Nd3Fe20Ge6 (Fm-3m)

The starting structure is that of Ce3Pd20Ge6 (Fm-3m), with Ce replaced by Nd, and Pd replaced by Fe.

VASP relaxed the atoms and the lattice in PBE, with PBE PAW potentials (Fe_pv, Ge_d, Nd_3), a 520 eV cutoff, Gaussian smearing of 0.1 eV and 4×4×4 k-points along the computed cell's own vectors. The spins are collinear and spin–orbit coupling is left out, so no moment has an orbital part. An atom's moment is the part within a sphere round it, so the atoms' moments needn't add up to the cell's. In a test, such moments on V to Ni lay typically 0.2 to 0.4 μB from measured ordered moments.

Computing times, on virtual CPUs of a shared server
Method | k-points | Work | Runs | Total CPU time
PBE (VASP) | 4×4×4 | 1 cell of 29 atoms, relaxed | 3 | 2.2 h
A total includes any relaxation, mostly from another method's geometry, and further runs for band edges, spin states, other properties or references, whose cells and meshes can differ.

A machine-learned potential finds that the relaxed structure, once disturbed, distorts and gains about 104 meV per atom or more. The 4f electrons of Nd are frozen in the core, as in Nd³⁺, so no computed moment includes theirs. By Hund's rules the free ion has 3.27 μB, from spin and orbit together, and a crystal's field can lower that. The PBE formation energy is against the pure elements, each relaxed by the same method, and has no fitted corrections. In a test on known compounds, such values lay typically 0.05 eV per atom from measured enthalpies, and over 0.18 in one case of ten.

The crystal is cubic (Fm-3m). Its 29-atom cell in fractional coordinates:
a, b, c = 8.455, 8.455, 8.455 Å; α, β, γ = 60°, 60°, 60°
Fe 0.8427 0.3858 0.3858
Fe 0.3667 0.6333 0
Fe 0.3667 0 0
Fe 0 0.3667 0.6333
Fe 0 0.3667 0
Fe 0.3858 0.3858 0.3858
Fe 0 0 0.3667
Fe 0 0.6333 0
Fe 0 0 0.6333
Fe 0.6333 0 0.3667
Fe 0.1573 0.6142 0.6142
Fe 0.6142 0.6142 0.6142
Fe 0.6333 0.3667 0
Fe 0.6142 0.1573 0.6142
Fe 0.6333 0 0
Fe 0.6142 0.6142 0.1573
Fe 0 0.6333 0.3667
Fe 0.3667 0 0.6333
Fe 0.3858 0.8427 0.3858
Fe 0.3858 0.3858 0.8427
Ge 0.2641 0.7359 0.2641
Ge 0.2641 0.2641 0.7359
Ge 0.2641 0.7359 0.7359
Ge 0.7359 0.2641 0.7359
Ge 0.7359 0.2641 0.2641
Ge 0.7359 0.7359 0.2641
Nd 0 0 0
Nd 0.25 0.25 0.25
Nd 0.75 0.75 0.75

Spin moments in μB, without the 4f electrons of Nd, in the same order of atoms:
PBE: 2.20 2.41 2.41 2.41 2.41 2.20 2.41 2.41 2.41 2.41 2.20 2.20 2.41 2.20 2.41 2.20 2.41 2.41 2.20 2.20 −0.12 −0.12 −0.12 −0.12 −0.12 −0.12 −0.17 −0.30 −0.30

Net spin moment of the 29-atom cell, without the 4f electrons of Nd: PBE gives 43.59 μB
Formation energy: PBE gives 0.069 eV/atom
Volume: PBE gives 14.74 Å³ per atom

In PBE the state given has parallel spins, and no gap or one of under 0.1 eV. Its spins started with sizes of 3 μB on Fe. The crystal was relaxed from a start with parallel spins. No other order was tried, so the true one is left open. The relaxation kept the symmetry of the atoms and their starting spins. Any distortions of under 0.02 Å were then averaged out.

As the formation energy is positive, the crystal is unstable against its elements in this method.